Relaxed structures: LiBiHfTiO6

In LiBiHfTiO6 at 9 GPa, every Ti atom was replaced by Zr, Sn or Pb. Each began in the structure of LiBiHfTiO6, and the atoms and the lattice relaxed at 9 GPa within its symmetry.

LiBiHfTiO6 (F-43m), at 9 GPa, relaxed in LDA (Quantum ESPRESSO):
{"group": "F-43m", "cell": {"a": 7.715}, "sites": [["Bi", "4c", 0.25, 0.25, 0.25], ["Hf", "4a", 0, 0, 0], ["Li", "4d", 0.25, 0.25, 0.75], ["O", "24f", 0, 0, 0.2566], ["Ti", "4b", 0, 0, 0.5]]}

LiBiHfZrO6 (F-43m), at 9 GPa, relaxed in r2SCAN (VASP):
{"group": "F-43m", "cell": {"a": 8.051}, "sites": [["Bi", "4c", 0.25, 0.25, 0.25], ["Hf", "4a", 0, 0, 0], ["Li", "4d", 0.25, 0.25, 0.75], ["O", "24f", 0, 0, 0.2487], ["Zr", "4b", 0, 0, 0.5]]}

LiBiHfZrO6 (F-43m), at 9 GPa, relaxed in PBEsol (VASP):
{"group": "F-43m", "cell": {"a": 8.029}, "sites": [["Bi", "4c", 0.25, 0.25, 0.25], ["Hf", "4a", 0, 0, 0], ["Li", "4d", 0.25, 0.25, 0.75], ["O", "24f", 0, 0, 0.249], ["Zr", "4b", 0, 0, 0.5]]}

LiBiHfSnO6 (F-43m), at 9 GPa, relaxed in r2SCAN (VASP):
{"group": "F-43m", "cell": {"a": 7.958}, "sites": [["Bi", "4c", 0.25, 0.25, 0.25], ["Hf", "4a", 0, 0, 0], ["Li", "4d", 0.25, 0.25, 0.75], ["O", "24f", 0, 0, 0.2511], ["Sn", "4b", 0, 0, 0.5]]}

LiBiHfSnO6 (F-43m), at 9 GPa, relaxed in PBEsol (VASP):
{"group": "F-43m", "cell": {"a": 7.946}, "sites": [["Bi", "4c", 0.25, 0.25, 0.25], ["Hf", "4a", 0, 0, 0], ["Li", "4d", 0.25, 0.25, 0.75], ["O", "24f", 0, 0, 0.2509], ["Sn", "4b", 0, 0, 0.5]]}

LiBiHfPbO6 (F-43m), at 9 GPa, relaxed in r2SCAN (VASP):
{"group": "F-43m", "cell": {"a": 8.109}, "sites": [["Bi", "4c", 0.25, 0.25, 0.25], ["Hf", "4a", 0, 0, 0], ["Li", "4d", 0.25, 0.25, 0.75], ["O", "24f", 0, 0, 0.246], ["Pb", "4b", 0, 0, 0.5]]}

LiBiHfPbO6 (F-43m), at 9 GPa, relaxed in PBEsol (VASP):
{"group": "F-43m", "cell": {"a": 8.095}, "sites": [["Bi", "4c", 0.25, 0.25, 0.25], ["Hf", "4a", 0, 0, 0], ["Li", "4d", 0.25, 0.25, 0.75], ["O", "24f", 0, 0, 0.2459], ["Pb", "4b", 0, 0, 0.5]]}

LiBiHfPbO6 (F-43m), at 9 GPa, relaxed in LDA (Quantum ESPRESSO):
{"group": "F-43m", "cell": {"a": 8.029}, "sites": [["Bi", "4c", 0.25, 0.25, 0.25], ["Hf", "4a", 0, 0, 0], ["Li", "4d", 0.25, 0.25, 0.75], ["O", "24f", 0, 0, 0.2455], ["Pb", "4b", 0, 0, 0.5]]}
